Relaxed structures: InI

Biaxial strain was applied to a sheet of InI in its plane. Positive strain is tensile. Only the atoms relaxed in the strained cells.

A sheet of InI, -1.6% biaxial strain in its plane, relaxed in PBEsol (GPAW):
4
Lattice="4.6906 0 0 0 4.6906 0 0 0 16.4536" pbc="T T F"
In 2.345 1.173 6.424
I 0 3.518 6.848
I 2.345 1.173 9.606
In 0 3.518 10.029

A sheet of InI, -0.8% biaxial strain in its plane, relaxed in PBEsol (GPAW):
4
Lattice="4.7287 0 0 0 4.7287 0 0 0 16.4536" pbc="T T F"
In 2.364 1.182 6.459
I 0 3.547 6.822
I 2.364 1.182 9.631
In 0 3.547 9.995

A sheet of InI, +0.8% biaxial strain in its plane, relaxed in PBEsol (GPAW):
4
Lattice="4.805 0 0 0 4.805 0 0 0 16.4536" pbc="T T F"
In 2.403 1.201 6.513
I 0 3.604 6.784
I 2.403 1.201 9.67
In 0 3.604 9.941

A sheet of InI, +1.6% biaxial strain in its plane, relaxed in PBEsol (GPAW):
4
Lattice="4.8431 0 0 0 4.8431 0 0 0 16.4536" pbc="T T F"
In 2.422 1.211 6.534
I 0 3.632 6.77
I 2.422 1.211 9.683
In 0 3.632 9.92
